Relaxed structures: CaYCuTe3

In CaYCuTe3, one Cu atom in 6 was replaced by Mg or Zn. All runs used one cell of 36 atoms, in which the atoms and the lattice relaxed.

Mg substituting for Cu in CaYCuTe3 (Cmcm), 1 in 6, relaxed in r2SCAN:
{"group": "Amm2", "cell": {"a": 11.429, "b": 12.782, "c": 14.294}, "sites": [["Ca", "2a", 0, 0, 0.5692], ["Ca", "2b", 0.5, 0, 0.1016], ["Ca", "4d", 0, 0.165, 0.0697], ["Ca", "4e", 0.5, 0.1667, 0.5962], ["Cu", "2a", 0, 0, 0.8568], ["Cu", "4d", 0, 0.1672, 0.358], ["Cu", "4e", 0.5, 0.1623, 0.3052], ["Mg", "2b", 0.5, 0, 0.8168], ["Te", "2a", 0, 0, 0.2458], ["Te", "2b", 0.5, 0, 0.4206], ["Te", "4c", 0.1771, 0, 0.9738], ["Te", "4c", 0.3184, 0, 0.6906], ["Te", "4d", 0, 0.1672, 0.7443], ["Te", "4e", 0.5, 0.1751, 0.9243], ["Te", "8f", 0.1759, 0.1655, 0.4765], ["Te", "8f", 0.3222, 0.1669, 0.1897], ["Y", "4c", 0.2499, 0, 0.3323], ["Y", "8f", 0.2429, 0.1718, 0.8339]]}

Mg substituting for Cu in CaYCuTe3 (Cmcm), 1 in 6, relaxed in PBEsol:
{"group": "Amm2", "cell": {"a": 11.181, "b": 12.591, "c": 14.073}, "sites": [["Ca", "2a", 0, 0, 0.5701], ["Ca", "2b", 0.5, 0, 0.1], ["Ca", "4d", 0, 0.165, 0.0694], ["Ca", "4e", 0.5, 0.1658, 0.5977], ["Cu", "2a", 0, 0, 0.8576], ["Cu", "4d", 0, 0.1673, 0.3592], ["Cu", "4e", 0.5, 0.1623, 0.3032], ["Mg", "2b", 0.5, 0, 0.8164], ["Te", "2a", 0, 0, 0.2456], ["Te", "2b", 0.5, 0, 0.4205], ["Te", "4c", 0.1798, 0, 0.9762], ["Te", "4c", 0.3145, 0, 0.6877], ["Te", "4d", 0, 0.1674, 0.7441], ["Te", "4e", 0.5, 0.1775, 0.9251], ["Te", "8f", 0.1783, 0.1652, 0.4795], ["Te", "8f", 0.3194, 0.1666, 0.1864], ["Y", "4c", 0.2501, 0, 0.3322], ["Y", "8f", 0.2436, 0.1724, 0.8342]]}

Mg substituting for Cu in CaYCuTe3 (Cmcm), 1 in 6, relaxed in HSE06:
{"group": "Amm2", "cell": {"a": 11.372, "b": 12.797, "c": 14.284}, "sites": [["Ca", "2a", 0, 0, 0.5687], ["Ca", "2b", 0.5, 0, 0.1014], ["Ca", "4d", 0, 0.165, 0.0695], ["Ca", "4e", 0.5, 0.1668, 0.5964], ["Cu", "2a", 0, 0, 0.8561], ["Cu", "4d", 0, 0.1668, 0.3575], ["Cu", "4e", 0.5, 0.1628, 0.306], ["Mg", "2b", 0.5, 0, 0.8168], ["Te", "2a", 0, 0, 0.2445], ["Te", "2b", 0.5, 0, 0.422], ["Te", "4c", 0.1793, 0, 0.9739], ["Te", "4c", 0.3175, 0, 0.6908], ["Te", "4d", 0, 0.1674, 0.7432], ["Te", "4e", 0.5, 0.1741, 0.925], ["Te", "8f", 0.1781, 0.1654, 0.477], ["Te", "8f", 0.3204, 0.1668, 0.1894], ["Y", "4c", 0.2499, 0, 0.3324], ["Y", "8f", 0.2433, 0.1718, 0.8339]]}

Zn substituting for Cu in CaYCuTe3 (Cmcm), 1 in 6, relaxed in r2SCAN:
{"group": "Amm2", "cell": {"a": 11.415, "b": 12.736, "c": 14.265}, "sites": [["Ca", "2a", 0, 0, 0.568], ["Ca", "2b", 0.5, 0, 0.1012], ["Ca", "4d", 0, 0.1653, 0.0704], ["Ca", "4e", 0.5, 0.1679, 0.5949], ["Cu", "2a", 0, 0, 0.8583], ["Cu", "4d", 0, 0.1676, 0.3587], ["Cu", "4e", 0.5, 0.1652, 0.3065], ["Te", "2a", 0, 0, 0.2464], ["Te", "2b", 0.5, 0, 0.4207], ["Te", "4c", 0.1775, 0, 0.9753], ["Te", "4c", 0.3226, 0, 0.6912], ["Te", "4d", 0, 0.1666, 0.7448], ["Te", "4e", 0.5, 0.168, 0.9207], ["Te", "8f", 0.1769, 0.1659, 0.4771], ["Te", "8f", 0.3226, 0.1672, 0.1898], ["Y", "4c", 0.2499, 0, 0.3325], ["Y", "8f", 0.2445, 0.1701, 0.8341], ["Zn", "2b", 0.5, 0, 0.8111]]}

Zn substituting for Cu in CaYCuTe3 (Cmcm), 1 in 6, relaxed in PBEsol:
{"group": "Amm2", "cell": {"a": 11.175, "b": 12.54, "c": 14.04}, "sites": [["Ca", "2a", 0, 0, 0.5684], ["Ca", "2b", 0.5, 0, 0.1005], ["Ca", "4d", 0, 0.1654, 0.0704], ["Ca", "4e", 0.5, 0.1674, 0.5954], ["Cu", "2a", 0, 0, 0.8596], ["Cu", "4d", 0, 0.1678, 0.36], ["Cu", "4e", 0.5, 0.1652, 0.305], ["Te", "2a", 0, 0, 0.2464], ["Te", "2b", 0.5, 0, 0.4207], ["Te", "4c", 0.1801, 0, 0.9782], ["Te", "4c", 0.3192, 0, 0.6879], ["Te", "4d", 0, 0.1665, 0.7446], ["Te", "4e", 0.5, 0.169, 0.9211], ["Te", "8f", 0.1794, 0.1658, 0.4801], ["Te", "8f", 0.3199, 0.1671, 0.1868], ["Y", "4c", 0.2501, 0, 0.3325], ["Y", "8f", 0.2451, 0.1701, 0.8343], ["Zn", "2b", 0.5, 0, 0.8096]]}

Zn substituting for Cu in CaYCuTe3 (Cmcm), 1 in 6, relaxed in HSE06:
{"group": "Amm2", "cell": {"a": 11.361, "b": 12.755, "c": 14.261}, "sites": [["Ca", "2a", 0, 0, 0.5674], ["Ca", "2b", 0.5, 0, 0.1013], ["Ca", "4d", 0, 0.1653, 0.0702], ["Ca", "4e", 0.5, 0.168, 0.5951], ["Cu", "2a", 0, 0, 0.8575], ["Cu", "4d", 0, 0.1673, 0.3581], ["Cu", "4e", 0.5, 0.1652, 0.3073], ["Te", "2a", 0, 0, 0.2452], ["Te", "2b", 0.5, 0, 0.422], ["Te", "4c", 0.1795, 0, 0.9754], ["Te", "4c", 0.3214, 0, 0.6913], ["Te", "4d", 0, 0.1667, 0.7436], ["Te", "4e", 0.5, 0.1677, 0.9216], ["Te", "8f", 0.179, 0.1659, 0.4774], ["Te", "8f", 0.3207, 0.1672, 0.1896], ["Y", "4c", 0.25, 0, 0.3325], ["Y", "8f", 0.2447, 0.1701, 0.8341], ["Zn", "2b", 0.5, 0, 0.8118]]}
